Tetragonal La2MnPt3As4 from first principles

The starting structure is a calculated one from the Alexandria database (agm004519126).

How was it computed?
PBEsol: plane-wave DFT (our DFT code), gave the structure
HSE06: hybrid DFT (our DFT code), at the PBEsol geometry
PET-OMat-S: machine-learned potential, relaxed for itself

Computing times, on virtual CPUs of a shared AMD EPYC server
Method | k-points | One run
PBEsol (our DFT code) | 7×7×3 | 66 s on 1 CPU
r2SCAN (GPAW) | 7×7×3 | not given
OFR2 (VASP) | 7×7×3 | not given
HSE06 (our DFT code) | 7×7×3 | 1.8 min on 12 CPUs
HSE12s (our DFT code) | 7×7×3 | 3.4 min on 12 CPUs
PET-OMat-S | n/a | under 1 s on 1 CPU
PBEsol+DMFT (w2dynamics) | 8×8×4 | not given
One run is the wall time to compute the 10-atom cell from scratch, at fixed geometry with those k-points, plus any analysis of its bands, orbitals and charges, which differs between methods. DMFT's k-points and times are for primitive cells, which can have fewer atoms, and one run covers its bands and all the iterations of its loop.

The formation energy's elemental references include antiferromagnetic fcc Mn. HSE06 tends to make a metal's bands too wide and its moments too large, so a GGA is often nearer to measurement. The density of states is a broadened average over interpolated bands, and can be 20% or more from the value at the Fermi level itself. Bulk La2MnPt3As4 was computed with parallel spins. At its relaxed geometry under PBEsol, the lower of two antiparallel starts ends about 70 meV per magnetic atom lower, so the moment, gap and stability given are not the ground state's.

Where are the atoms?
data_La2MnPt3As4
_symmetry_space_group_name_H-M 'P-4m2'
_symmetry_Int_Tables_number 115
_cell_length_a 4.388
_cell_length_b 4.388
_cell_length_c 9.954
_cell_angle_alpha 90
_cell_angle_beta 90
_cell_angle_gamma 90
loop_
_atom_site_label
_atom_site_fract_x
_atom_site_fract_y
_atom_site_fract_z
Mn1 0 0 0
As1 0.5 0.5 0.5
As2 0 0 0.5
As3 0.5 0 0.1296
La1 0 0.5 0.2544
Pt1 0.5 0.5 0
Pt2 0.5 0 0.3791

What is known of its stability?
At 0 K, PBEsol finds a vibration that is very soft or unstable.

What does the calculation predict?
Property | Method and value
Formation energy (eV/atom) | PBEsol gives −0.882, PET-OMat-S gives −0.882
Spin moment per atom (μB) | PBEsol gives 0.37, HSE06 gives 0.43
Volume per atom (Å³) | PBEsol gives 19.17, PET-OMat-S gives 19.88
Density of states at E_F (states/eV per atom) | PBEsol gives 0.51, HSE06 gives 0.24

It has no band gap in PBEsol. It has none in HSE06 or HSE12s either. Dynamical mean-field theory (PBEsol+DMFT in w2dynamics; U = 6 eV and J = 0.76 eV on Mn d; a static U of 2 eV on As p; no 4f states) describes the paramagnet at 600 K. Such results depend on U and J, and some true Mott insulators stay metals. The paramagnet is a bad metal, in which d electrons of Mn scatter too strongly to form quasiparticles, so it has no mass enhancement. It has unscreened d moments of up to 3.4 μB.